Crystal record: Zr2InGa (Cmmm)

This crystal was modelled from Zr2InAl (Cmmm) by replacing Al by Ga.

How was it computed?
VASP relaxed the cell in r2SCAN, with PBE PAW potentials (Ga_d, Zr_sv, In_d), a 450 eV cutoff, Gaussian smearing of 0.1 eV. That geometry also served for the hybrid HSE06 (our DFT code) and PBEsol+SOC (GPAW). A copy was also relaxed with PBEsol (VASP).

Computing times, on virtual CPUs of a shared AMD EPYC server
Method | k-points | One run
r2SCAN (VASP) | 7×7×12 | not given
PBEsol (VASP) | 7×7×12 | not given
PBEsol+SOC (GPAW) | 7×7×12 | 2.1 min on 2 CPUs
r2SCAN+rVV10 (VASP) | 7×7×12 | not given
OFR2 (VASP) | 7×7×12 | not given
HSE06 (our DFT code) | 7×7×11 | not given
One run is the wall time to compute the 4-atom cell from scratch, at fixed geometry with those k-points, plus any analysis of its bands, orbitals and charges, which differs between methods.

Optical values are for the mean permittivity over polarisations, from direct transitions, broadened by 0.1 eV or more, and lack excitons, local fields and phonons. They have a k-mesh of their own (14×14×22), which can leave them a few per cent off. Free electrons have Gaussian fillings of 0.2 eV here, and an assumed damping of 0.1 eV. In tests on known metals, the reflectance of orange or red light was typically 5 points off, but up to 30 in coloured ones such as copper and gold. In tests on known crystals, the index and extinction at 193 nm were typically 0.1 off, and at times 0.6. HSE06 tends to make a metal's bands too wide and its moments too large, so a GGA is often nearer to measurement. The density of states is a broadened average over interpolated bands, and can be 20% or more from the value at the Fermi level itself.

Where are the atoms?
The crystal is orthorhombic (Cmmm). Its primitive cell in JSON:
{"lattice_angstrom": [[3.0811, -4.26, 0.0], [3.0811, 4.26, 0.0], [0.0, 0.0, 3.1071]], "species": ["Ga", "Zr", "Zr", "In"], "fractional": [[0.0, 0.0, 0.5], [0.0, 0.5, 0.0], [0.5, 0.0, 0.0], [0.5, 0.5, 0.5]]}

What does the calculation predict?
Formation energy (eV/atom): r2SCAN gives −0.466, PBEsol gives −0.443
Volume per atom (Å³): r2SCAN gives 20.39, PBEsol gives 19.80
Reflectance at 589 nm (%): r2SCAN gives 47.9, PBEsol gives 48.2
Refractive index at 589 nm: r2SCAN gives 3.14, PBEsol gives 3.12
Extinction coefficient at 193 nm: r2SCAN gives 2.61, PBEsol gives 2.81
Density of states within 0.4 eV of E_F (states/eV per atom): r2SCAN gives 0.60, HSE06 gives 0.50, PBEsol gives 0.66, PBEsol+SOC gives 0.68

It has no band gap in r2SCAN, and the states at the Fermi level are mainly Zr d. It has none in HSE06 either.

What is known of its stability?
At 0 K, PBEsol finds no imaginary vibration at the zone centre, though the machine-learned potential MACE-MPA-0 finds a vibration that is very soft or unstable.